Mg3Mn2HgTe6 (P3m1)

This crystal was modelled from Mg3Cd2HgS6 (P3m1; itself made from CdS by substitution) by replacing Cd by Mn, then replacing S by Te.

How was it computed?
We optimised the atoms and lattice with plane-wave HSE06 in our DFT code, keeping the symmetry. We then ran PBEsol+SOC (VASP) on the result. For comparison we relaxed it with r2SCAN (our DFT code).

Computing times, on virtual CPUs of a shared AMD EPYC server
Method | k-points | One run
HSE06 (our DFT code) | 4×4×1 | 78 s on 4 CPUs
r2SCAN (our DFT code) | 7×7×1 | 1.7 min on 2 CPUs
PBEsol+SOC (VASP) | 7×7×1 | not given
r2SCAN+rVV10 (our DFT code) | 7×7×1 | 54 s on 2 CPUs
mTASK (VASP) | 7×7×1 | not given
PBEsol+DMFT (w2dynamics) | 8×8×2 | not given
One run is the wall time to compute the 12-atom cell from scratch, at fixed geometry with those k-points, plus any analysis of its bands, orbitals and charges, which differs between methods. Semilocal runs correct the energies, forces and stresses of HSE06 (our DFT code) for a coarse k-mesh, and a single run's time leaves them out. DMFT's k-points and times are for primitive cells, which can have fewer atoms, and one run covers its bands and all the iterations of its loop.

The formation energy's elemental references include antiferromagnetic fcc Mn. The HSE06 k-mesh is coarse, which can put its gap about 0.05 eV off. Bulk Mg3Mn2HgTe6 was computed with parallel spins. At its relaxed geometry under PBEsol, the lower of two antiparallel starts ends about 95 meV per magnetic atom lower, so the moment, gap and stability given are not the ground state's.

Where are the atoms?
The crystal is trigonal (P3m1). Its primitive cell in fractional coordinates:
a, b, c = 4.579, 4.579, 22.295 Å; α, β, γ = 90°, 90°, 120°
Mg 0.6667 0.3333 0.0003
Mg 0.6667 0.3333 0.3308
Mg 0 0 0.8334
Te 0 0 0.29
Te 0.6667 0.3333 0.1263
Te 0 0 0.6293
Te 0.6667 0.3333 0.457
Te 0 0 0.9592
Te 0.6667 0.3333 0.7922
Mn 0 0 0.1657
Mn 0.6667 0.3333 0.6678
Hg 0 0 0.5019

What is known of its stability?
At 0 K, HSE06 finds no imaginary vibration at the zone centre.

What does the calculation predict?
Band gap (eV): HSE06 gives 1.38, r2SCAN gives 0.83, PBEsol+SOC gives 0.06
Formation energy (eV/atom): HSE06 gives −0.805, r2SCAN gives −0.747
Spin moment per atom (μB): HSE06 gives 0.83, r2SCAN gives 0.83, PBEsol+SOC gives 0.83
Volume per atom (Å³): HSE06 gives 33.74, r2SCAN gives 33.54

PBEsol in our DFT code disagrees on the formation energy, giving −0.387 eV/atom. The machine-learned potential MACE-MPA-0 disagrees on the formation energy, giving −0.528 eV/atom. Dynamical mean-field theory (PBEsol+DMFT in w2dynamics; U = 6 eV and J = 0.76 eV on Mn d; a static U of 2 eV on Te p) describes the paramagnet at 600 K. Such results depend on U and J, and a gap is typically 0.6 eV off. The paramagnet is an insulator, whose gap is set by a wide band with few states. It has a gap of about 1.0 eV and unscreened d moments of up to 4.8 μB.